Relaxed structures: In8N5P3

One point defect at a time was put into In8N5P3: In vacancy (site 2 of 8); Cu interstitial; H interstitial. The perfect cell has 32 atoms. Its lattice was held, and the atoms relaxed.

In8N5P3 (Pm), relaxed in r2SCAN:
{"group": "Pm", "cell": {"a": 6.521, "b": 3.761, "c": 12.377, "beta": 90.06}, "sites": [["In", "1a", 0.1623, 0, 0.005], ["In", "1a", 0.1685, 0, 0.5041], ["In", "1a", 0.8101, 0, 0.2294], ["In", "1a", 0.8292, 0, 0.7773], ["In", "1b", 0.3333, 0.5, 0.7851], ["In", "1b", 0.3572, 0.5, 0.2224], ["In", "1b", 0.6686, 0.5, 0.4624], ["In", "1b", 0.6697, 0.5, 0.0018], ["N", "1a", 0.1612, 0, 0.829], ["N", "1a", 0.8282, 0, 0.0536], ["N", "1b", 0.3364, 0.5, 0.0468], ["N", "1b", 0.6671, 0.5, 0.286], ["N", "1b", 0.6688, 0.5, 0.828], ["P", "1a", 0.1664, 0, 0.3021], ["P", "1a", 0.8175, 0, 0.5672], ["P", "1b", 0.3557, 0.5, 0.5797]]}

In8N5P3 (Pm), relaxed in PBEsol:
{"group": "Pm", "cell": {"a": 6.483, "b": 3.735, "c": 12.388, "beta": 90.06}, "sites": [["In", "1a", 0.1623, 0, 0.0048], ["In", "1a", 0.168, 0, 0.5052], ["In", "1a", 0.811, 0, 0.2284], ["In", "1a", 0.8288, 0, 0.7777], ["In", "1b", 0.333, 0.5, 0.7849], ["In", "1b", 0.3558, 0.5, 0.2222], ["In", "1b", 0.6692, 0.5, 0.0018], ["In", "1b", 0.6706, 0.5, 0.4598], ["N", "1a", 0.1609, 0, 0.8288], ["N", "1a", 0.8286, 0, 0.0534], ["N", "1b", 0.3358, 0.5, 0.0472], ["N", "1b", 0.6671, 0.5, 0.2851], ["N", "1b", 0.6682, 0.5, 0.8283], ["P", "1a", 0.1658, 0, 0.304], ["P", "1a", 0.8147, 0, 0.5681], ["P", "1b", 0.3603, 0.5, 0.5802]]}

A neutral Cu interstitial in In8N5P3 (Pm), 32-atom cell, relaxed in r2SCAN:
33
Lattice="0 -7.523 0 6.5214 -3.7615 -0.0035 -0.0068 3.7615 12.3769" pbc="T T T"
N 5.456 -7.521 2.071
N 2.145 -5.642 2.078
N 5.456 -3.764 2.071
N 2.148 -1.881 2.084
In 4.338 -5.642 2.534
In 4.332 -1.881 2.574
In 1.098 -3.756 2.681
In 1.098 -0.006 2.681
Cu 0.095 -5.642 5.043
P 4.057 -5.642 5.08
P 4.302 -1.881 5.137
P 1.192 -3.662 5.316
P 1.192 -0.1 5.316
In 5.367 -7.358 6.149
In 5.367 -3.927 6.149
In 2.167 -5.642 6.681
In 2.308 -1.881 6.702
P 5.428 -7.517 8.623
P 5.428 -3.768 8.623
N 2.162 -5.642 8.833
N 2.18 -1.881 8.848
In 1.236 -3.759 9.524
In 1.236 -0.003 9.524
In 4.183 -5.642 9.628
In 4.199 -1.881 9.626
N 1.101 -3.763 11.689
N 1.101 0.002 11.689
N 4.314 -5.642 11.788
N 4.321 -1.881 11.785
In 5.453 -3.764 12.274
In 2.133 -1.881 12.304
In 5.453 0.003 12.274
In 2.134 1.881 12.31

A neutral Cu interstitial in In8N5P3 (Pm), 32-atom cell, relaxed in PBEsol:
33
Lattice="0 -7.4694 0 6.4829 -3.7347 -0.0036 -0.0069 3.7347 12.3885" pbc="T T T"
N 5.422 -7.467 2.072
N 2.135 -5.602 2.075
N 5.422 -3.737 2.072
N 2.131 -1.867 2.089
In 4.314 -5.602 2.54
In 4.306 -1.867 2.579
In 1.087 -3.737 2.692
In 1.087 0.002 2.692
Cu 0.109 -5.602 5.02
P 3.971 -5.602 5.073
P 4.291 -1.867 5.127
P 1.207 -3.615 5.318
P 1.207 -0.119 5.318
In 5.344 -7.28 6.135
In 5.344 -3.924 6.135
In 2.122 -5.602 6.72
In 2.337 -1.867 6.743
P 5.396 -7.463 8.604
P 5.396 -3.741 8.604
N 2.143 -5.602 8.858
N 2.17 -1.867 8.876
In 1.218 -3.73 9.542
In 1.218 -0.005 9.542
In 4.164 -5.602 9.637
In 4.186 -1.867 9.641
N 1.089 -3.736 11.701
N 1.089 0.001 11.701
N 4.286 -5.602 11.794
N 4.297 -1.867 11.794
In 5.419 -3.739 12.288
In 2.12 -1.867 12.315
In 5.419 0.004 12.288
In 2.119 1.867 12.327

A neutral H interstitial in In8N5P3 (Pm), 32-atom cell, relaxed in r2SCAN:
33
Lattice="0 -7.523 0 6.5214 -3.7615 -0.0035 -0.0068 3.7615 12.3769" pbc="T T T"
N 5.628 -7.247 2.051
N 2.159 -5.637 2.097
N 5.483 -3.783 2.08
N 2.117 -1.884 2.093
H 5.185 -7.978 2.615
In 4.319 -5.585 2.65
In 1.167 -3.762 2.771
In 4.07 -2.354 2.821
In 1.123 0.02 2.77
P 4.189 -5.546 5.178
P 4.273 -1.778 5.226
P 1.238 -3.748 5.346
P 1.212 -0.002 5.346
In 5.477 -7.371 6.101
In 5.454 -3.703 6.135
In 2.16 -5.645 6.641
In 2.199 -1.865 6.637
P 5.445 -7.512 8.599
P 5.445 -3.748 8.626
N 2.174 -5.634 8.82
N 2.176 -1.872 8.816
In 1.247 -3.752 9.518
In 1.252 0.007 9.518
In 4.195 -5.635 9.594
In 4.193 -1.865 9.597
N 1.114 -3.755 11.701
N 1.112 0.008 11.697
N 4.329 -5.627 11.775
N 4.328 -1.87 11.773
In 5.456 -3.754 12.235
In 2.15 -1.873 12.314
In 5.461 0.016 12.267
In 2.154 1.891 12.309

A neutral H interstitial in In8N5P3 (Pm), 32-atom cell, relaxed in PBEsol:
33
Lattice="0 -7.4694 0 6.4829 -3.7347 -0.0036 -0.0069 3.7347 12.3885" pbc="T T T"
N 5.594 -7.239 2.019
N 2.144 -5.646 2.096
N 5.446 -3.786 2.102
N 2.111 -1.921 2.12
H 5.11 -8.052 2.434
In 4.296 -5.605 2.638
In 1.142 -3.793 2.779
In 1.113 -0.027 2.777
In 4.01 -2.444 2.971
P 4.058 -5.234 5.132
P 4.285 -1.629 5.29
P 1.291 -0.055 5.348
P 1.163 -3.731 5.354
In 5.375 -7.053 6.064
In 5.513 -3.544 6.155
In 2.101 -5.609 6.678
In 2.224 -1.924 6.676
P 5.414 -7.452 8.544
P 5.426 -3.728 8.633
N 2.161 -5.601 8.838
N 2.168 -1.884 8.839
In 1.22 -3.74 9.544
In 1.255 -0.009 9.535
In 4.18 -5.612 9.607
In 4.184 -1.843 9.599
N 1.106 -3.75 11.722
N 1.131 -0.001 11.705
N 4.318 -5.578 11.777
N 4.31 -1.845 11.771
In 5.446 -3.713 12.216
In 2.144 -1.878 12.325
In 5.427 0.027 12.303
In 2.168 1.862 12.348
